Relaxed structures: Mn2Co3Si

In Mn2Co3Si, every Mn atom was replaced by Sc, Nb or Mo. Each began in the structure of Mn2Co3Si, and the atoms and the lattice relaxed within its symmetry.

Mn2Co3Si (P63/mmc), spin-polarized, relaxed in SOGGA (VASP):
{"group": "P6_3/mmc", "cell": {"a": 4.646, "c": 7.223}, "sites": [["Co", "6h", 0.1719, 0.3438, 0.75], ["Mn", "4f", "1/3", "2/3", 0.0632], ["Si", "2a", 0, 0, 0]]}

Mn2Co3Si (P63/mmc), spin-polarized, relaxed in HSE06 (our DFT code):
{"group": "P6_3/mmc", "cell": {"a": 4.794, "c": 7.774}, "sites": [["Co", "6h", 0.1717, 0.3434, 0.75], ["Mn", "4f", "1/3", "2/3", 0.0685], ["Si", "2a", 0, 0, 0]]}

Mn2Co3Si (P63/mmc), spin-polarized, relaxed in HSE12s (our DFT code):
{"group": "P6_3/mmc", "cell": {"a": 4.906, "c": 8.042}, "sites": [["Co", "6h", 0.1704, 0.3409, 0.75], ["Mn", "4f", "1/3", "2/3", 0.0617], ["Si", "2a", 0, 0, 0]]}

Sc2Co3Si (P63/mmc), relaxed in SOGGA (VASP):
{"group": "P6_3/mmc", "cell": {"a": 4.938, "c": 7.393}, "sites": [["Co", "6h", 0.171, 0.3419, 0.75], ["Sc", "4f", "1/3", "2/3", 0.0617], ["Si", "2a", 0, 0, 0]]}

Sc2Co3Si (P63/mmc), relaxed in HSE06 (our DFT code):
{"group": "P6_3/mmc", "cell": {"a": 5.06, "c": 7.151}, "sites": [["Co", "6h", 0.1679, 0.3359, 0.75], ["Sc", "4f", "1/3", "2/3", 0.0548], ["Si", "2a", 0, 0, 0]]}

Sc2Co3Si (P63/mmc), relaxed in HSE12s (our DFT code):
{"group": "P6_3/mmc", "cell": {"a": 5.101, "c": 7.034}, "sites": [["Co", "6h", 0.1665, 0.3329, 0.75], ["Sc", "4f", "1/3", "2/3", 0.0521], ["Si", "2a", 0, 0, 0]]}

Nb2Co3Si (P63/mmc), relaxed in SOGGA (VASP):
{"group": "P6_3/mmc", "cell": {"a": 4.788, "c": 7.441}, "sites": [["Co", "6h", 0.17, 0.3401, 0.75], ["Nb", "4f", "1/3", "2/3", 0.0609], ["Si", "2a", 0, 0, 0]]}

Nb2Co3Si (P63/mmc), relaxed in HSE06 (our DFT code):
{"group": "P6_3/mmc", "cell": {"a": 4.822, "c": 7.376}, "sites": [["Co", "6h", 0.17, 0.34, 0.75], ["Nb", "4f", "1/3", "2/3", 0.068], ["Si", "2a", 0, 0, 0]]}

Nb2Co3Si (P63/mmc), relaxed in HSE12s (our DFT code):
{"group": "P6_3/mmc", "cell": {"a": 4.84, "c": 7.285}, "sites": [["Co", "6h", 0.1696, 0.3392, 0.75], ["Nb", "4f", "1/3", "2/3", 0.0729], ["Si", "2a", 0, 0, 0]]}

Mo2Co3Si (P63/mmc), relaxed in r2SCAN (our DFT code) (doubtful: two programs disagree under PBEsol):
{"group": "P6_3/mmc", "cell": {"a": 4.723, "c": 7.342}, "sites": [["Co", "6h", 0.1714, 0.3429, 0.75], ["Mo", "4f", "1/3", "2/3", 0.0682], ["Si", "2a", 0, 0, 0]]}

Mo2Co3Si (P63/mmc), relaxed in PBEsol (our DFT code) (doubtful: two programs disagree under PBEsol):
{"group": "P6_3/mmc", "cell": {"a": 4.711, "c": 7.312}, "sites": [["Co", "6h", 0.1713, 0.3427, 0.75], ["Mo", "4f", "1/3", "2/3", 0.0669], ["Si", "2a", 0, 0, 0]]}

Mo2Co3Si (P63/mmc), relaxed in SOGGA (VASP):
{"group": "P6_3/mmc", "cell": {"a": 4.694, "c": 7.305}, "sites": [["Co", "6h", 0.1714, 0.3428, 0.75], ["Mo", "4f", "1/3", "2/3", 0.0664], ["Si", "2a", 0, 0, 0]]}

Mo2Co3Si (P63/mmc), relaxed in HSE06 (our DFT code):
{"group": "P6_3/mmc", "cell": {"a": 4.714, "c": 7.266}, "sites": [["Co", "6h", 0.1715, 0.3431, 0.75], ["Mo", "4f", "1/3", "2/3", 0.0732], ["Si", "2a", 0, 0, 0]]}

Mo2Co3Si (P63/mmc), relaxed in HSE12s (our DFT code):
{"group": "P6_3/mmc", "cell": {"a": 4.72, "c": 7.221}, "sites": [["Co", "6h", 0.1701, 0.3402, 0.75], ["Mo", "4f", "1/3", "2/3", 0.0755], ["Si", "2a", 0, 0, 0]]}

Mo2Co3Si (P63/mmc), held on the lattice of Mn2Co3Si, relaxed in r2SCAN (our DFT code):
{"group": "P6_3/mmc", "cell": {"a": 4.707, "c": 7.61}, "sites": [["Co", "6h", 0.171, 0.342, 0.75], ["Mo", "4f", "1/3", "2/3", 0.0682], ["Si", "2a", 0, 0, 0]]}

Mo2Co3Si (P63/mmc), held on the lattice of Mn2Co3Si, relaxed in PBEsol (our DFT code):
{"group": "P6_3/mmc", "cell": {"a": 4.666, "c": 7.22}, "sites": [["Co", "6h", 0.1714, 0.3427, 0.75], ["Mo", "4f", "1/3", "2/3", 0.0665], ["Si", "2a", 0, 0, 0]]}

Mo2Co3Si (P63/mmc), held on the lattice of Mn2Co3Si, relaxed in SOGGA (VASP):
{"group": "P6_3/mmc", "cell": {"a": 4.646, "c": 7.223}, "sites": [["Co", "6h", 0.1714, 0.3428, 0.75], ["Mo", "4f", "1/3", "2/3", 0.0662], ["Si", "2a", 0, 0, 0]]}

Mo2Co3Si (P63/mmc), held on the lattice of Mn2Co3Si, relaxed in HSE06 (our DFT code):
{"group": "P6_3/mmc", "cell": {"a": 4.794, "c": 7.773}, "sites": [["Co", "6h", 0.1703, 0.3406, 0.75], ["Mo", "4f", "1/3", "2/3", 0.0826], ["Si", "2a", 0, 0, 0]]}

Mo2Co3Si (P63/mmc), held on the lattice of Mn2Co3Si, relaxed in HSE12s (our DFT code):
{"group": "P6_3/mmc", "cell": {"a": 4.907, "c": 8.044}, "sites": [["Co", "6h", 0.1677, 0.3354, 0.75], ["Mo", "4f", "1/3", "2/3", 0.0954], ["Si", "2a", 0, 0, 0]]}
